Relaxed structures: Ti2TaMoC3

The Mo and Ta atoms of Ti2TaMoC3 were arranged in different patterns on the sites that they share. All patterns used one cell of 14 atoms with 4 of these sites, and the atoms and the lattice relaxed.

Ti2TaMoC3 (P-1), P-1 order with 80% unlike pairs, relaxed in r2SCAN (our DFT code):
{"group": "P-1", "cell": {"a": 5.328, "b": 6.151, "c": 6.155, "alpha": 60.23, "beta": 89.32, "gamma": 72.4}, "sites": [["C", "1a", 0, 0, 0], ["C", "1g", 0, 0.5, 0.5], ["C", "2i", 0.4979, 0.4996, 0.2472], ["C", "2i", 0.4997, 0.9958, 0.7484], ["Mo", "2i", 0.2511, 0.2403, 0.8665], ["Ta", "2i", 0.2489, 0.7461, 0.3689], ["Ti", "2i", 0.2689, 0.2486, 0.3816], ["Ti", "2i", 0.2702, 0.7463, 0.8837]]}

Ti2TaMoC3 (P-1), P-1 order with 80% unlike pairs, relaxed in PBEsol (VASP):
{"group": "P-1", "cell": {"a": 5.293, "b": 6.114, "c": 6.118, "alpha": 60.24, "beta": 89.35, "gamma": 72.42}, "sites": [["C", "1a", 0, 0, 0], ["C", "1g", 0, 0.5, 0.5], ["C", "2i", 0.4988, 0.4998, 0.2464], ["C", "2i", 0.4994, 0.9952, 0.7489], ["Mo", "2i", 0.2519, 0.2405, 0.867], ["Ta", "2i", 0.2488, 0.7468, 0.3699], ["Ti", "2i", 0.2685, 0.2492, 0.3811], ["Ti", "2i", 0.269, 0.7463, 0.8837]]}

Ti2TaMoC3 (P-1), P-1 order with 60% unlike pairs, relaxed in r2SCAN (our DFT code):
{"group": "P-1", "cell": {"a": 5.327, "b": 6.153, "c": 6.154, "alpha": 60.36, "beta": 72.37, "gamma": 89.33}, "sites": [["C", "2i", 0.0005, 0.25, 0.2516], ["C", "2i", 0.4984, 0.4982, 0.7477], ["C", "2i", 0.4998, 0.996, 0.2483], ["Mo", "2i", 0.2488, 0.1149, 0.4906], ["Ta", "2i", 0.2489, 0.6203, 0.9937], ["Ti", "2i", 0.2697, 0.1312, 0.9988], ["Ti", "2i", 0.2709, 0.6346, 0.4962]]}

Ti2TaMoC3 (P-1), P-1 order with 60% unlike pairs, relaxed in PBEsol (VASP):
{"group": "P-1", "cell": {"a": 5.292, "b": 6.117, "c": 6.118, "alpha": 60.32, "beta": 72.42, "gamma": 89.37}, "sites": [["C", "2i", 0.0005, 0.2484, 0.2529], ["C", "2i", 0.499, 0.4987, 0.7467], ["C", "2i", 0.4998, 0.9955, 0.2489], ["Mo", "2i", 0.2504, 0.1159, 0.4908], ["Ta", "2i", 0.2487, 0.6207, 0.9947], ["Ti", "2i", 0.2692, 0.1313, 0.9988], ["Ti", "2i", 0.2696, 0.634, 0.4966]]}

Ti2TaMoC3 (P1), relaxed in r2SCAN (our DFT code):
14
Lattice="5.0923 1.5473 0.024 -1.0249 3.0937 5.2212 -1.026 -3.0983 5.2188" pbc="T T T"
C -0.001 0 0.015
C 2.281 1.547 1.343
Ti 1.001 -0.001 1.94
Ti 3.076 1.546 3.309
C 1.786 -0.002 3.893
Ta 0.356 -1.551 4.645
Ta 0.357 1.545 4.646
C -1.027 -0.002 5.235
Mo 2.675 -0.002 5.806
Mo 2.676 3.094 5.807
C 1.256 1.545 6.563
Ti -0.024 -0.003 7.16
Ti 2.05 1.543 8.529
C 0.76 -0.005 9.113

Ti2TaMoC3 (P1), relaxed in PBEsol (VASP):
14
Lattice="5.0607 1.5373 0.0259 -1.0164 3.0736 5.1904 -1.0176 -3.0779 5.1879" pbc="T T T"
C 5.052 1.537 0.047
C 2.273 1.537 1.337
Ti 0.995 -0.001 1.929
Ti 3.064 1.536 3.29
C 1.78 -0.002 3.872
Ta 0.354 -1.54 4.608
Ta 0.355 1.535 4.61
C 4.035 1.535 5.236
Mo 2.655 -0.002 5.775
Mo 2.656 3.074 5.776
C 1.256 1.535 6.526
Ti -0.022 -0.003 7.118
Ti 2.047 1.534 8.479
C 0.763 -0.004 9.062
